Crystal record: Zr2AuZn (I4/mmm)

The starting structure is a calculated one from the Alexandria database (agm003171618).

PBEsol: plane-wave DFT (our DFT code), gave the structure
HSE06: hybrid DFT (our DFT code), relaxed for itself

Computing times, on virtual CPUs of a shared AMD EPYC server
Method | k-points | One run
PBEsol (our DFT code) | 13×13×13 | 30 s on 1 CPU
r2SCAN (our DFT code) | 13×13×13 | 63 s on 1 CPU
SCAN+rVV10 (VASP) | 13×13×13 | not given
HSE06 (our DFT code) | 11×11×11 | 33 s on 8 CPUs
HSE12 (our DFT code) | 11×11×11 | 36 s on 8 CPUs
One run is the wall time to compute the 4-atom cell from scratch, at fixed geometry with those k-points, plus any analysis of its bands, orbitals and charges, which differs between methods.

The plasma energy is the unscreened one, from the bands' slopes on the Fermi surface, which was sampled on a fine grid of its own, and not on the k-mesh. It is not the plasmon's energy, which is shifted by transitions between bands. Among metals that have been measured, Drude fits to optical data mostly come within 10% of such values for simple and noble metals. They are up to about 40% lower for transition metals and their compounds, and lower still for strongly correlated ones. The mean over directions is a root mean square. Spin-orbit coupling can matter with Au: in tests on metals with 5d elements, it lowered the plasma energy by 5% typically and 17% at most. The resistivity is only the part that phonons cause in a perfect, ordered crystal, by the Boltzmann equation with harmonic phonons and no thermal expansion. In tests, half of 74 compounds measured 1.1 to 2 times r2SCAN's value, or 1.2 to 2.1 times PBEsol's, in part from their defects. A quarter measured more, carbides often several times as much, and a few about a third less than was computed. Spin-orbit coupling is left out, and can matter with Au: in tests with Ta, W, Re, Ir and Pt, leaving it out put the resistivity 4 to 36% low. The mean over directions is the inverse of the mean conductivity, and is near a polycrystal's value. HSE06 tends to make a metal's bands too wide and its moments too large, so a GGA is often nearer to measurement.

{"space_group": "I4/mmm (No. 139)", "abc_angstrom": [4.214, 4.214, 8.245], "angles": [90, 90, 90], "sites": [["Zn", "2b", 0, 0, 0.5], ["Zr", "4d", 0, 0.5, 0.25], ["Au", "2a", 0, 0, 0]]}

At 0 K, PBEsol finds no imaginary vibration in a supercell of 256 atoms, though r2SCAN in our DFT code finds an imaginary vibration in a supercell of 256 atoms, which may only come from too few k-points.

Property | PBEsol | HSE06
Formation energy (eV/atom) | −0.409 | −0.344
Volume per atom (Å³) | 18.30 | 19.01
Resistivity from phonons at 300 K (mean over directions), in μΩ cm | 24.7 | n/a
Drude plasma energy (mean over directions), in eV | 6.03 | n/a

It has no band gap in PBEsol, and the states at the Fermi level are mainly Zr d. It has none in HSE06 or HSE12 either. With a finer grid through the Fermi surface, PBEsol gives a Drude plasma energy (mean over directions) of 6.18 eV.